Relaxed structures: ZnMoN2

Films of ZnMoN2 with (11-20) faces were cut to different thicknesses. Each has the bulk's composition, and bare surfaces. Indices refer to the conventional cell of the ordered crystal (P63mc). The in-plane lattice was held at the bulk's, and all atoms relaxed.

ZnMoN2 (P63mc), relaxed in r2SCAN:
{"group": "P6_3mc", "cell": {"a": 2.915, "c": 11.409}, "sites": [["Mo", "2b", "1/3", "2/3", 0.2294], ["N", "2b", "1/3", "2/3", 0.6125], ["N", "2b", "1/3", "2/3", 0.8355], ["Zn", "2b", "1/3", "2/3", 0]]}

ZnMoN2 (P63mc), relaxed in r2SCAN+SOC:
{"group": "P6_3mc", "cell": {"a": 2.915, "c": 11.409}, "sites": [["Mo", "2b", "1/3", "2/3", 0.2294], ["N", "2b", "1/3", "2/3", 0.6125], ["N", "2b", "1/3", "2/3", 0.8355], ["Zn", "2b", "1/3", "2/3", 0]]}

The (11-20) surface of ZnMoN2 (P63mc), 4.3 Å film, relaxed in r2SCAN:
24
Lattice="11.4093 0 0 0 5.0493 0 0 0 15.8973" pbc="T T F"
N 4.66 0.1 6.113
N 10.364 4.95 6.113
N 1.932 1.734 6.3
N 7.637 3.316 6.3
Zn 0.027 1.483 6.4
Zn 5.732 3.566 6.4
Mo 2.923 0.1 6.616
Mo 8.628 4.949 6.616
Zn 5.453 0.915 7.949
N 7.492 0.982 7.949
Mo 2.866 2.284 7.949
N 10.375 2.263 7.949
N 4.67 2.786 7.949
Mo 8.57 2.765 7.949
N 1.787 4.067 7.949
Zn 11.158 4.134 7.949
Mo 2.923 0.1 9.281
Mo 8.628 4.949 9.281
Zn 0.027 1.483 9.497
Zn 5.732 3.566 9.497
N 1.932 1.734 9.597
N 7.637 3.316 9.597
N 4.66 0.1 9.784
N 10.364 4.95 9.784

The (11-20) surface of ZnMoN2 (P63mc), 4.3 Å film, relaxed in PBEsol:
24
Lattice="11.3932 0 0 0 5.0183 0 0 0 15.8973" pbc="T T F"
N 4.637 0.068 6.13
N 10.333 4.95 6.13
N 1.942 1.725 6.297
N 7.638 3.293 6.297
Zn 0.042 1.486 6.426
Zn 5.738 3.533 6.426
Mo 2.894 0.078 6.613
Mo 8.591 4.94 6.613
Zn 5.431 0.872 7.949
N 7.488 0.995 7.949
Mo 2.873 2.259 7.949
N 10.385 2.287 7.949
N 4.688 2.731 7.949
Mo 8.57 2.759 7.949
N 1.792 4.023 7.949
Zn 11.128 4.146 7.949
Mo 2.894 0.078 9.284
Mo 8.591 4.94 9.284
Zn 0.042 1.486 9.471
Zn 5.738 3.533 9.471
N 1.942 1.725 9.6
N 7.638 3.293 9.6
N 4.637 0.068 9.767
N 10.333 4.95 9.767

The (11-20) surface of ZnMoN2 (P63mc), 4.3 Å film, relaxed in r2SCAN+SOC:
24
Lattice="11.4092 0 0 0 5.0492 0 0 0 15.8973" pbc="T T F"
N 4.661 0.101 6.114
N 10.365 4.948 6.114
N 1.931 1.733 6.3
N 7.636 3.316 6.3
Zn 0.025 1.483 6.4
Zn 5.73 3.566 6.4
Mo 2.924 0.101 6.616
Mo 8.628 4.948 6.616
Zn 5.455 0.916 7.949
N 7.493 0.982 7.949
Mo 2.865 2.284 7.949
N 10.375 2.264 7.949
N 4.67 2.786 7.949
Mo 8.569 2.765 7.949
N 1.788 4.067 7.949
Zn 11.16 4.133 7.949
Mo 2.924 0.101 9.281
Mo 8.628 4.948 9.281
Zn 0.025 1.483 9.497
Zn 5.73 3.566 9.497
N 1.931 1.733 9.597
N 7.636 3.316 9.597
N 4.661 0.101 9.783
N 10.365 4.948 9.783

The (11-20) surface of ZnMoN2 (P63mc), 5.8 Å film, relaxed in r2SCAN:
32
Lattice="11.4093 0 0 0 5.0493 0 0 0 17.346" pbc="T T F"
N 4.435 0.766 6.511
N 1.881 0.869 6.468
N 7.585 4.18 6.468
N 10.14 4.284 6.511
Zn 0.071 0.602 6.637
Mo 8.736 0.616 6.645
Mo 3.031 4.433 6.645
Zn 5.776 4.447 6.637
Zn 5.689 1.734 7.809
Zn 11.393 3.315 7.809
N 10.117 1.64 7.914
Mo 3.085 1.79 7.884
Mo 8.79 3.26 7.884
N 4.412 3.41 7.914
N 7.575 1.608 7.989
N 1.87 3.441 7.989
N 1.87 0.916 9.357
N 4.412 0.885 9.432
N 7.575 4.133 9.357
N 10.117 4.164 9.432
Mo 8.79 0.735 9.462
Zn 11.393 0.79 9.537
Mo 3.085 4.314 9.462
Zn 5.689 4.259 9.537
Mo 3.031 1.908 10.701
Zn 5.776 1.922 10.709
Zn 0.071 3.127 10.709
Mo 8.736 3.141 10.701
N 10.14 1.759 10.835
N 4.435 3.29 10.835
N 7.585 1.655 10.878
N 1.881 3.394 10.878

The (11-20) surface of ZnMoN2 (P63mc), 5.8 Å film, relaxed in PBEsol:
32
Lattice="11.3932 0 0 0 5.0183 0 0 0 17.346" pbc="T T F"
N 1.886 0.842 6.494
N 4.412 0.753 6.543
N 7.583 4.177 6.494
N 10.109 4.266 6.543
Mo 8.738 0.657 6.635
Mo 3.042 4.362 6.635
Zn 0.069 0.62 6.653
Zn 5.765 4.398 6.653
Zn 5.687 1.707 7.819
Zn 11.383 3.312 7.819
Mo 3.082 1.727 7.911
N 10.087 1.664 7.912
Mo 8.779 3.291 7.911
N 4.39 3.354 7.912
N 7.57 1.638 7.969
N 1.873 3.381 7.969
N 4.39 0.845 9.434
Mo 8.779 0.782 9.435
N 1.873 0.872 9.377
N 7.57 4.147 9.377
Mo 3.082 4.237 9.435
N 10.087 4.174 9.434
Zn 11.383 0.802 9.527
Zn 5.687 4.216 9.527
Mo 3.042 1.852 10.711
Zn 5.765 1.889 10.693
Zn 0.069 3.129 10.693
Mo 8.738 3.166 10.711
N 10.109 1.756 10.803
N 4.412 3.262 10.803
N 7.583 1.668 10.852
N 1.886 3.351 10.852

The (11-20) surface of ZnMoN2 (P63mc), 5.8 Å film, relaxed in r2SCAN+SOC:
32
Lattice="11.4092 0 0 0 5.0492 0 0 0 17.346" pbc="T T F"
N 4.436 0.766 6.512
N 1.88 0.872 6.468
N 7.585 4.178 6.468
N 10.141 4.283 6.512
Zn 0.07 0.605 6.633
Mo 8.736 0.614 6.644
Mo 3.032 4.435 6.644
Zn 5.775 4.444 6.633
Zn 5.689 1.733 7.81
Zn 11.394 3.316 7.81
N 10.116 1.641 7.914
Mo 3.085 1.788 7.886
Mo 8.789 3.261 7.886
N 4.412 3.409 7.914
N 7.575 1.608 7.987
N 1.871 3.441 7.987
N 1.871 0.916 9.359
N 4.412 0.884 9.432
N 7.575 4.133 9.359
N 10.116 4.165 9.432
Mo 8.789 0.736 9.46
Zn 11.394 0.791 9.536
Mo 3.085 4.313 9.46
Zn 5.689 4.258 9.536
Mo 3.032 1.911 10.702
Zn 5.775 1.919 10.713
Zn 0.07 3.13 10.713
Mo 8.736 3.139 10.702
N 10.141 1.758 10.834
N 4.436 3.291 10.834
N 7.585 1.653 10.878
N 1.88 3.396 10.878

The (11-20) surface of ZnMoN2 (P63mc), 7.2 Å film, relaxed in r2SCAN:
40
Lattice="11.4093 0 0 0 5.0493 0 0 0 18.7946" pbc="T T F"
Zn 0.086 0.559 6.533
N 4.443 0.767 6.496
N 1.88 0.899 6.461
N 7.584 4.15 6.461
N 10.148 4.282 6.496
Zn 5.791 4.49 6.533
Mo 8.732 0.578 6.633
Mo 3.028 4.471 6.633
N 10.119 1.636 7.916
Zn 5.68 1.723 7.857
Mo 3.086 1.815 7.899
Mo 8.791 3.235 7.899
Zn 11.385 3.326 7.857
N 4.415 3.414 7.916
N 7.568 1.606 7.965
N 1.863 3.443 7.965
Zn 0.001 0.807 9.397
Mo 8.791 0.782 9.397
N 1.893 0.948 9.397
N 4.393 0.927 9.397
N 7.598 4.101 9.397
N 10.097 4.123 9.397
Zn 5.705 4.242 9.397
Mo 3.086 4.267 9.397
N 7.568 1.606 10.83
N 1.863 3.443 10.83
N 10.119 1.636 10.879
Zn 5.68 1.723 10.937
Mo 3.086 1.815 10.895
Mo 8.791 3.235 10.895
Zn 11.385 3.326 10.937
N 4.415 3.414 10.879
Mo 8.732 0.578 12.162
Mo 3.028 4.471 12.162
Zn 0.086 0.559 12.262
N 4.443 0.767 12.298
N 1.88 0.899 12.334
N 7.584 4.15 12.334
N 10.148 4.282 12.298
Zn 5.791 4.49 12.262

The (11-20) surface of ZnMoN2 (P63mc), 7.2 Å film, relaxed in PBEsol:
40
Lattice="11.3932 0 0 0 5.0183 0 0 0 18.7946" pbc="T T F"
N 4.407 0.763 6.528
N 1.898 0.857 6.481
N 7.595 4.162 6.481
N 10.104 4.255 6.528
Zn 0.103 0.519 6.573
Mo 8.741 0.644 6.631
Mo 3.044 4.375 6.631
Zn 5.8 4.499 6.573
N 10.094 1.649 7.929
Zn 5.675 1.718 7.881
Mo 3.082 1.761 7.914
Mo 8.778 3.257 7.914
Zn 11.371 3.301 7.881
N 4.398 3.369 7.929
N 7.557 1.631 7.968
N 1.86 3.388 7.968
Mo 8.771 0.807 9.397
Zn 11.389 0.803 9.397
N 1.885 0.902 9.397
N 4.365 0.893 9.397
N 7.582 4.117 9.397
N 10.062 4.125 9.397
Mo 3.075 4.212 9.397
Zn 5.692 4.215 9.397
N 7.557 1.631 10.827
N 1.86 3.388 10.827
N 10.094 1.649 10.866
Zn 5.675 1.718 10.914
Mo 3.082 1.761 10.88
Mo 8.778 3.257 10.88
Zn 11.371 3.301 10.914
N 4.398 3.369 10.866
Zn 0.103 0.519 12.222
Mo 8.741 0.644 12.164
Mo 3.044 4.375 12.164
Zn 5.8 4.499 12.222
N 4.407 0.763 12.267
N 1.898 0.857 12.313
N 7.595 4.162 12.313
N 10.104 4.255 12.267

The (11-20) surface of ZnMoN2 (P63mc), 7.2 Å film, relaxed in r2SCAN+SOC:
40
Lattice="11.4092 0 0 0 5.0492 0 0 0 18.7946" pbc="T T F"
Zn 0.084 0.566 6.532
N 4.445 0.765 6.497
N 1.878 0.901 6.462
N 7.583 4.149 6.462
N 10.15 4.284 6.497
Zn 5.789 4.483 6.532
Mo 8.732 0.576 6.633
Mo 3.028 4.473 6.633
N 10.119 1.637 7.916
Zn 5.681 1.72 7.856
Mo 3.086 1.814 7.9
Mo 8.79 3.235 7.9
Zn 11.385 3.329 7.856
N 4.415 3.412 7.916
N 7.568 1.606 7.964
N 1.864 3.443 7.964
Zn 0.001 0.809 9.397
Mo 8.791 0.782 9.397
N 1.894 0.949 9.397
N 4.392 0.926 9.397
N 7.599 4.1 9.397
N 10.097 4.123 9.397
Zn 5.706 4.24 9.397
Mo 3.087 4.267 9.397
N 7.568 1.606 10.83
N 1.864 3.443 10.83
N 10.119 1.637 10.878
Zn 5.681 1.72 10.938
Mo 3.086 1.814 10.895
Mo 8.79 3.235 10.895
Zn 11.385 3.329 10.938
N 4.415 3.412 10.878
Mo 8.732 0.576 12.162
Mo 3.028 4.473 12.162
Zn 0.084 0.566 12.263
N 4.445 0.765 12.298
N 1.878 0.901 12.333
N 7.583 4.149 12.333
N 10.15 4.284 12.298
Zn 5.789 4.483 12.263
